Relaxed structures: FeNiAu2

One point defect at a time was put into FeNiAu2: Ni vacancy; Au vacancy (next to 8 Au, 1 Fe and 4 Ni). The perfect cell has 32 atoms. Its lattice was held, and the atoms relaxed.

FeNiAu2 (P4mm), spin-polarized, relaxed in PBEsol:
{"group": "P4mm", "cell": {"a": 2.771, "c": 7.316}, "sites": [["Au", "1a", 0, 0, 0.5647], ["Au", "1b", 0.5, 0.5, 0.263], ["Fe", "1a", 0, 0, 0.0072], ["Ni", "1b", 0.5, 0.5, 0.8136]]}

A neutral Ni vacancy in FeNiAu2 (P4mm), 32-atom cell, spin-polarized, relaxed in PBEsol:
{"group": "I4mm", "cell": {"a": 7.839, "c": 14.632}, "sites": [["Au", "2a", 0, 0, 0.3644], ["Au", "2a", 0, 0, 0.8713], ["Au", "4b", 0, 0.5, 0.3706], ["Au", "8c", 0.2498, 0.2498, 0.3685], ["Au", "8d", 0, 0.2459, 0.2106], ["Au", "8d", 0, 0.2517, 0.7204], ["Fe", "8d", 0, 0.2402, 0.0012], ["Fe", "8d", 0, 0.2514, 0.4956], ["Ni", "2a", 0, 0, 0.5935], ["Ni", "4b", 0, 0.5, 0.0925], ["Ni", "8c", 0.2422, 0.2422, 0.5931]]}

A neutral Au vacancy (next to 8 Au, 1 Fe and 4 Ni) in FeNiAu2 (P4mm), 32-atom cell, spin-polarized, relaxed in PBEsol:
{"group": "I4mm", "cell": {"a": 7.839, "c": 14.632}, "sites": [["Au", "2a", 0, 0, 0.7216], ["Au", "4b", 0, 0.5, 0.2165], ["Au", "8c", 0.2386, 0.2386, 0.2172], ["Au", "8d", 0, 0.2488, 0.366], ["Au", "8d", 0, 0.2508, 0.8685], ["Fe", "2a", 0, 0, 0.4936], ["Fe", "2a", 0, 0, 0.9959], ["Fe", "4b", 0, 0.5, 0.4981], ["Fe", "8c", 0.2446, 0.2446, 0.4968], ["Ni", "8d", 0, 0.2453, 0.0919], ["Ni", "8d", 0, 0.2466, 0.5966]]}
